Relaxed structures: ZnO

A uniaxial stress strained ZnO along [001]. Positive strain is tensile. The atoms and the rest of the lattice relaxed, so that the only stress is the imposed one.

ZnO (F-43m), relaxed in PBEsol+D3 (GPAW):
{"group": "F-43m", "cell": {"a": 4.535}, "sites": [["O", "4d", 0.25, 0.25, 0.75], ["Zn", "4a", 0, 0, 0]]}

ZnO (F-43m), relaxed in TM (VASP):
{"group": "F-43m", "cell": {"a": 4.579}, "sites": [["O", "4d", 0.25, 0.25, 0.75], ["Zn", "4a", 0, 0, 0]]}

ZnO (F-43m), +1.5% uniaxial strain along [001], relaxed in r2SCAN (VASP):
{"group": "I-4m2", "cell": {"a": 3.205, "c": 4.632}, "sites": [["O", "2d", 0, 0.5, 0.75], ["Zn", "2a", 0, 0, 0]]}

ZnO (F-43m), +1.5% uniaxial strain along [001], relaxed in PBEsol (Quantum ESPRESSO):
{"group": "I-4m2", "cell": {"a": 3.196, "c": 4.618}, "sites": [["O", "2d", 0, 0.5, 0.75], ["Zn", "2a", 0, 0, 0]]}

ZnO (F-43m), +1.5% uniaxial strain along [001], relaxed in PBEsol+D3 (GPAW):
{"group": "I-4m2", "cell": {"a": 3.185, "c": 4.603}, "sites": [["O", "2d", 0, 0.5, 0.75], ["Zn", "2a", 0, 0, 0]]}

ZnO (F-43m), +1.5% uniaxial strain along [001], relaxed in TM (VASP):
{"group": "I-4m2", "cell": {"a": 3.215, "c": 4.648}, "sites": [["O", "2d", 0, 0.5, 0.75], ["Zn", "2a", 0, 0, 0]]}

ZnO (F-43m), +3% uniaxial strain along [001], relaxed in r2SCAN (VASP):
{"group": "I-4m2", "cell": {"a": 3.184, "c": 4.701}, "sites": [["O", "2d", 0, 0.5, 0.75], ["Zn", "2a", 0, 0, 0]]}

ZnO (F-43m), +3% uniaxial strain along [001], relaxed in PBEsol (Quantum ESPRESSO):
{"group": "I-4m2", "cell": {"a": 3.176, "c": 4.687}, "sites": [["O", "2d", 0, 0.5, 0.75], ["Zn", "2a", 0, 0, 0]]}

ZnO (F-43m), +3% uniaxial strain along [001], relaxed in PBEsol+D3 (GPAW):
{"group": "I-4m2", "cell": {"a": 3.163, "c": 4.671}, "sites": [["O", "2d", 0, 0.5, 0.75], ["Zn", "2a", 0, 0, 0]]}

ZnO (F-43m), +3% uniaxial strain along [001], relaxed in TM (VASP):
{"group": "I-4m2", "cell": {"a": 3.194, "c": 4.717}, "sites": [["O", "2d", 0, 0.5, 0.75], ["Zn", "2a", 0, 0, 0]]}

ZnO (F-43m), +4.5% uniaxial strain along [001], relaxed in r2SCAN (VASP):
{"group": "I-4m2", "cell": {"a": 3.163, "c": 4.769}, "sites": [["O", "2d", 0, 0.5, 0.75], ["Zn", "2a", 0, 0, 0]]}

ZnO (F-43m), +4.5% uniaxial strain along [001], relaxed in PBEsol (Quantum ESPRESSO):
{"group": "I-4m2", "cell": {"a": 3.155, "c": 4.755}, "sites": [["O", "2d", 0, 0.5, 0.75], ["Zn", "2a", 0, 0, 0]]}

ZnO (F-43m), +4.5% uniaxial strain along [001], relaxed in PBEsol+D3 (GPAW):
{"group": "I-4m2", "cell": {"a": 3.142, "c": 4.739}, "sites": [["O", "2d", 0, 0.5, 0.75], ["Zn", "2a", 0, 0, 0]]}

ZnO (F-43m), +4.5% uniaxial strain along [001], relaxed in TM (VASP):
{"group": "I-4m2", "cell": {"a": 3.173, "c": 4.785}, "sites": [["O", "2d", 0, 0.5, 0.75], ["Zn", "2a", 0, 0, 0]]}

ZnO (F-43m), +4.5% uniaxial strain along [001], other dimensions held, relaxed in r2SCAN (VASP):
{"group": "I-4m2", "cell": {"a": 3.227, "c": 4.769}, "sites": [["O", "2d", 0, 0.5, 0.75], ["Zn", "2a", 0, 0, 0]]}

ZnO (F-43m), +4.5% uniaxial strain along [001], other dimensions held, relaxed in PBEsol (Quantum ESPRESSO):
{"group": "I-4m2", "cell": {"a": 3.217, "c": 4.755}, "sites": [["O", "2d", 0, 0.5, 0.75], ["Zn", "2a", 0, 0, 0]]}

ZnO (F-43m), +4.5% uniaxial strain along [001], other dimensions held, relaxed in PBEsol+D3 (GPAW):
{"group": "I-4m2", "cell": {"a": 3.207, "c": 4.739}, "sites": [["O", "2d", 0, 0.5, 0.75], ["Zn", "2a", 0, 0, 0]]}

ZnO (F-43m), +4.5% uniaxial strain along [001], other dimensions held, relaxed in TM (VASP):
{"group": "I-4m2", "cell": {"a": 3.238, "c": 4.785}, "sites": [["O", "2d", 0, 0.5, 0.75], ["Zn", "2a", 0, 0, 0]]}
